Relaxed structures: YC2

In YC2, a fraction x of the Y atoms was replaced by Gd. Every composition used one cell of 12 atoms with 4 of these sites, and the atoms and the lattice relaxed.

YC2 (Fmmm), relaxed in PBEsol (VASP):
{"group": "Fmmm", "cell": {"a": 5.122, "b": 5.126, "c": 6.151}, "sites": [["C", "8i", 0, 0, 0.3942], ["Y", "4a", 0, 0, 0]]}

YC2 (Fmmm), relaxed in rMS-RPBEl (VASP):
{"group": "Fmmm", "cell": {"a": 5.225, "b": 5.228, "c": 6.204}, "sites": [["C", "8i", 0, 0, 0.3948], ["Y", "4a", 0, 0, 0]]}

YC2 (Fmmm), relaxed in MS-PBEl (VASP):
{"group": "Fmmm", "cell": {"a": 5.223, "b": 5.226, "c": 6.196}, "sites": [["C", "8i", 0, 0, 0.395], ["Y", "4a", 0, 0, 0]]}

GdYC4 (Cmmm), spin-polarized, relaxed in PBEsol (VASP):
{"group": "Cmmm", "cell": {"a": 5.157, "b": 6.183, "c": 5.156}, "sites": [["C", "4i", 0, 0.3948, 0], ["C", "4j", 0, 0.1053, 0.5], ["Gd", "2a", 0, 0, 0], ["Y", "2c", 0, 0.5, 0.5]]}

GdC2 (I4/mmm), spin-polarized, relaxed in PBEsol (VASP):
{"group": "I4/mmm", "cell": {"a": 3.67, "c": 6.219}, "sites": [["C", "4e", 0, 0, 0.3954], ["Gd", "2a", 0, 0, 0]]}
